Relaxed structures: HfSn3O8

Shear strain was applied to HfSn3O8 between [100] and [001]. The strain is the decrease of the right angle between them, in hundredths of a radian. Indices refer to the conventional cell of the ordered crystal (Pmmm). On the tetragonal axes of the simpler crystal in which Sn and Hf aren't told apart, [001] is of the type <110> and [100] is of the type <001>. Only the atoms relaxed in the strained cells.

HfSn3O8 (Pmmm), +0.75% shear strain between [100] and [001], relaxed in PBE (VASP):
{"group": "P2/m", "cell": {"a": 3.232, "b": 6.84, "c": 6.867, "beta": 90.43}, "sites": [["Hf", "1h", 0.5, 0.5, 0.5], ["O", "2i", 0, 0.1937, 0], ["O", "2k", 0, 0.3068, 0.5], ["O", "2m", 0.4988, 0, 0.3059], ["O", "2n", 0.4988, 0.5, 0.8054], ["Sn", "1b", 0, 0.5, 0], ["Sn", "1c", 0, 0, 0.5], ["Sn", "1d", 0.5, 0, 0]]}

HfSn3O8 (Pmmm), +1.5% shear strain between [100] and [001], relaxed in PBE (VASP):
{"group": "P2/m", "cell": {"a": 3.232, "b": 6.84, "c": 6.867, "beta": 90.86}, "sites": [["Hf", "1h", 0.5, 0.5, 0.5], ["O", "2i", 0, 0.1938, 0], ["O", "2k", 0, 0.3068, 0.5], ["O", "2m", 0.4976, 0, 0.3059], ["O", "2n", 0.4976, 0.5, 0.8054], ["Sn", "1b", 0, 0.5, 0], ["Sn", "1c", 0, 0, 0.5], ["Sn", "1d", 0.5, 0, 0]]}

HfSn3O8 (Pmmm), +2.25% shear strain between [100] and [001], relaxed in PBE (VASP):
{"group": "P2/m", "cell": {"a": 3.232, "b": 6.84, "c": 6.868, "beta": 91.29}, "sites": [["Hf", "1h", 0.5, 0.5, 0.5], ["O", "2i", 0, 0.1938, 0], ["O", "2k", 0, 0.3068, 0.5], ["O", "2m", 0.4964, 0, 0.3059], ["O", "2n", 0.4964, 0.5, 0.8054], ["Sn", "1b", 0, 0.5, 0], ["Sn", "1c", 0, 0, 0.5], ["Sn", "1d", 0.5, 0, 0]]}
